Relaxed structures: Zn8S4Se3Te

One point defect at a time was put into Zn8S4Se3Te: S vacancy (site 3 of 4); Se vacancy (site 2 of 3). The perfect cell has 48 atoms. Its lattice was held, and the atoms relaxed.

Zn8S4Se3Te (P3m1), relaxed in HSE06:
{"group": "P3m1", "cell": {"a": 3.973, "c": 25.984}, "sites": [["S", "1b", "1/3", "2/3", 0.343], ["S", "1b", "1/3", "2/3", 0.979], ["S", "1c", "2/3", "1/3", 0.2247], ["S", "1c", "2/3", "1/3", 0.461], ["Se", "1a", 0, 0, 0.1012], ["Se", "1a", 0, 0, 0.5833], ["Se", "1b", "1/3", "2/3", 0.711], ["Te", "1c", "2/3", "1/3", 0.8459], ["Zn", "1a", 0, 0, 0.0062], ["Zn", "1a", 0, 0, 0.4883], ["Zn", "1b", "1/3", "2/3", 0.2524], ["Zn", "1b", "1/3", "2/3", 0.6162], ["Zn", "1b", "1/3", "2/3", 0.8894], ["Zn", "1c", "2/3", "1/3", 0.1343], ["Zn", "1c", "2/3", "1/3", 0.3704], ["Zn", "1c", "2/3", "1/3", 0.7441]]}

A neutral S vacancy (site 3 of 4) in Zn8S4Se3Te (P3m1), 48-atom cell, relaxed in HSE06:
47
Lattice="5.9601 -3.441 0 -5.9601 -3.441 0 0 0 -25.984" pbc="T T T"
Zn -2.075 -3.391 -25.804
Zn 1.911 -3.388 -25.786
Zn 5.875 -3.403 -25.786
Se -2.113 -3.369 -23.339
Se 5.818 -3.392 -23.313
Se 1.873 -3.344 -23.313
Zn -0.114 -4.523 -22.496
Zn -4.096 -4.475 -22.409
Zn 3.813 -4.54 -22.409
S -0.174 -4.488 -20.168
S 3.767 -4.544 -20.05
S -4.116 -4.433 -20.05
Zn -0.133 -2.196 -19.5
Zn 3.821 -2.229 -19.5
Zn 1.71 -5.576 -18.982
S -1.913 -5.718 -17.127
S 0.021 -2.367 -17.127
Zn 0.551 -4.907 -16.766
Zn 2.017 -1.656 -16.283
Zn -1.531 -0.92 -16.283
S 0.184 -4.695 -14.231
S -1.871 -1.214 -14.034
S 2.102 -1.215 -14.034
Zn -1.776 -3.563 -13.437
Zn -5.833 -3.454 -13.324
Zn 2.06 -3.546 -13.324
Se -5.876 -3.485 -10.869
Se -1.892 -3.497 -10.938
Se 2.066 -3.493 -10.869
Zn -1.908 -5.767 -10.011
Zn -3.875 -2.352 -10.017
Zn 0.066 -2.348 -10.011
Se -3.932 -2.319 -7.552
Se 0.033 -2.315 -7.547
Se 4.007 -2.313 -7.547
Zn 0.034 -4.609 -6.672
Zn -1.956 -1.165 -6.662
Zn 2.017 -1.166 -6.662
Te -4.009 -4.566 -4.016
Te -0.036 -4.568 -4.025
Te 3.936 -4.569 -4.016
Zn 1.942 -5.71 -2.866
Zn -0.039 -2.273 -2.872
Zn 3.935 -2.272 -2.872
S -2.061 -5.69 -0.543
S 1.901 -5.687 -0.536
S -0.077 -2.253 -0.543

A neutral S vacancy (site 3 of 4) in Zn8S4Se3Te (P3m1), 48-atom cell, relaxed in PBEsol:
47
Lattice="5.8841 -3.3972 0 -5.8841 -3.3972 0 0 0 -25.6832" pbc="T T T"
Zn -2.043 -3.351 -25.502
Zn 5.804 -3.364 -25.483
Zn 1.892 -3.346 -25.483
Se -2.078 -3.331 -23.061
Se 5.746 -3.356 -23.034
Se 1.856 -3.299 -23.034
Zn -0.103 -4.471 -22.226
Zn 3.768 -4.488 -22.131
Zn -4.037 -4.417 -22.131
S -0.157 -4.44 -19.924
S 3.712 -4.493 -19.8
S -4.06 -4.367 -19.8
Zn -0.13 -2.172 -19.272
Zn 3.777 -2.2 -19.272
Zn 1.695 -5.509 -18.731
S -1.868 -5.63 -16.931
S 0.018 -2.363 -16.931
Zn 0.547 -4.847 -16.568
Zn 1.99 -1.616 -16.111
Zn -1.529 -0.917 -16.111
S 0.177 -4.632 -14.091
S -3.813 -4.589 -13.879
S -1.856 -1.199 -13.879
Zn -1.758 -3.516 -13.297
Zn 2.028 -3.492 -13.192
Zn -5.769 -3.409 -13.192
Se -5.809 -3.437 -10.759
Se -1.872 -3.45 -10.826
Se 2.032 -3.444 -10.759
Zn -1.891 -5.691 -9.902
Zn -3.83 -2.319 -9.913
Zn 0.06 -2.313 -9.902
Se -3.884 -2.288 -7.474
Se 0.029 -2.283 -7.466
Se 3.952 -2.283 -7.466
Zn 0.032 -4.549 -6.597
Zn -1.934 -1.149 -6.584
Zn 1.989 -1.149 -6.584
Te -3.958 -4.507 -3.97
Te -0.035 -4.51 -3.981
Te 3.885 -4.512 -3.97
Zn -1.997 -5.64 -2.828
Zn 1.917 -5.637 -2.819
Zn -0.038 -2.246 -2.828
S -2.03 -5.62 -0.528
S 1.88 -5.616 -0.518
S -0.072 -2.228 -0.528

A neutral S vacancy (site 3 of 4) in Zn8S4Se3Te (P3m1), 48-atom cell, relaxed in r2SCAN:
47
Lattice="5.9201 -3.418 0 -5.9201 -3.418 0 0 0 -25.8507" pbc="T T T"
Zn -2.06 -3.369 -25.669
Zn 1.899 -3.365 -25.65
Zn 5.836 -3.382 -25.65
Se 5.778 -3.372 -23.19
Se -2.097 -3.348 -23.216
Se 1.862 -3.319 -23.19
Zn -0.11 -4.495 -22.377
Zn 3.787 -4.512 -22.284
Zn -4.067 -4.443 -22.284
S -0.168 -4.461 -20.064
S 3.735 -4.516 -19.94
S -4.089 -4.397 -19.94
Zn -0.134 -2.182 -19.402
Zn 3.796 -2.212 -19.402
Zn 1.694 -5.536 -18.854
S -1.893 -5.674 -17.041
S 0.02 -2.361 -17.041
Zn 0.556 -4.879 -16.682
Zn 2.003 -1.646 -16.204
Zn -1.52 -0.913 -16.204
S 0.184 -4.664 -14.169
S -3.833 -4.622 -13.968
S -1.861 -1.207 -13.968
Zn -1.764 -3.54 -13.376
Zn 2.046 -3.52 -13.264
Zn -5.796 -3.431 -13.264
Se -1.879 -3.473 -10.889
Se -5.839 -3.461 -10.821
Se 2.05 -3.468 -10.821
Zn -1.897 -5.728 -9.963
Zn -3.849 -2.336 -9.972
Zn 0.064 -2.331 -9.963
Se -3.907 -2.303 -7.52
Se 0.031 -2.298 -7.513
Se 3.978 -2.297 -7.513
Zn 0.033 -4.577 -6.638
Zn -1.945 -1.157 -6.627
Zn 2.002 -1.157 -6.627
Te -3.982 -4.535 -3.994
Te -0.035 -4.538 -4.004
Te 3.909 -4.539 -3.994
Zn -0.038 -2.259 -2.852
Zn 3.91 -2.257 -2.852
Zn 1.928 -5.672 -2.844
S -2.046 -5.653 -0.538
S 1.889 -5.649 -0.529
S -0.075 -2.239 -0.538

A neutral Se vacancy (site 2 of 3) in Zn8S4Se3Te (P3m1), 48-atom cell, relaxed in HSE06:
{"group": "P31m", "cell": {"a": 6.882, "c": 25.984}, "sites": [["S", "1a", 0, 0, 0.0224], ["S", "1a", 0, 0, 0.6551], ["S", "2b", "1/3", "2/3", 0.026], ["S", "2b", "1/3", "2/3", 0.6555], ["S", "3c", 0, 0.664, 0.5356], ["S", "3c", 0, 0.667, 0.7754], ["Se", "2b", "1/3", "2/3", 0.2881], ["Se", "3c", 0, 0.3228, 0.4113], ["Se", "3c", 0, 0.3341, 0.9007], ["Te", "3c", 0, 0.6744, 0.1597], ["Zn", "1a", 0, 0, 0.1114], ["Zn", "1a", 0, 0, 0.3657], ["Zn", "1a", 0, 0, 0.7464], ["Zn", "2b", "1/3", "2/3", 0.117], ["Zn", "2b", "1/3", "2/3", 0.3825], ["Zn", "2b", "1/3", "2/3", 0.7467], ["Zn", "3c", 0, 0.3283, 0.5072], ["Zn", "3c", 0, 0.336, 0.9965], ["Zn", "3c", 0, 0.666, 0.6268], ["Zn", "3c", 0, 0.6671, 0.8664], ["Zn", "3c", 0, 0.7097, 0.2628]]}

A neutral Se vacancy (site 2 of 3) in Zn8S4Se3Te (P3m1), 48-atom cell, relaxed in PBEsol:
{"group": "P31m", "cell": {"a": 6.794, "c": 25.683}, "sites": [["S", "1a", 0, 0, 0.0226], ["S", "1a", 0, 0, 0.6545], ["S", "2b", "1/3", "2/3", 0.0271], ["S", "2b", "1/3", "2/3", 0.6551], ["S", "3c", 0, 0.6631, 0.5348], ["S", "3c", 0, 0.6671, 0.7754], ["Se", "2b", "1/3", "2/3", 0.2879], ["Se", "3c", 0, 0.3189, 0.4101], ["Se", "3c", 0, 0.3344, 0.9011], ["Te", "3c", 0, 0.6758, 0.1613], ["Zn", "1a", 0, 0, 0.1114], ["Zn", "1a", 0, 0, 0.3606], ["Zn", "1a", 0, 0, 0.7461], ["Zn", "2b", "1/3", "2/3", 0.1182], ["Zn", "2b", "1/3", "2/3", 0.3824], ["Zn", "2b", "1/3", "2/3", 0.7466], ["Zn", "3c", 0, 0.3271, 0.5063], ["Zn", "3c", 0, 0.3366, 0.9972], ["Zn", "3c", 0, 0.6657, 0.6262], ["Zn", "3c", 0, 0.6673, 0.8664], ["Zn", "3c", 0, 0.7194, 0.2647]]}

A neutral Se vacancy (site 2 of 3) in Zn8S4Se3Te (P3m1), 48-atom cell, relaxed in r2SCAN:
{"group": "P31m", "cell": {"a": 6.836, "c": 25.851}, "sites": [["S", "1a", 0, 0, 0.0227], ["S", "1a", 0, 0, 0.6548], ["S", "2b", "1/3", "2/3", 0.0265], ["S", "2b", "1/3", "2/3", 0.6553], ["S", "3c", 0, 0.6635, 0.5352], ["S", "3c", 0, 0.667, 0.7755], ["Se", "2b", "1/3", "2/3", 0.2883], ["Se", "3c", 0, 0.3206, 0.4107], ["Se", "3c", 0, 0.3342, 0.9009], ["Te", "3c", 0, 0.6747, 0.1604], ["Zn", "1a", 0, 0, 0.1115], ["Zn", "1a", 0, 0, 0.3623], ["Zn", "1a", 0, 0, 0.7462], ["Zn", "2b", "1/3", "2/3", 0.1174], ["Zn", "2b", "1/3", "2/3", 0.3827], ["Zn", "2b", "1/3", "2/3", 0.7467], ["Zn", "3c", 0, 0.3276, 0.5066], ["Zn", "3c", 0, 0.3361, 0.9968], ["Zn", "3c", 0, 0.6658, 0.6264], ["Zn", "3c", 0, 0.6672, 0.8664], ["Zn", "3c", 0, 0.7136, 0.2638]]}
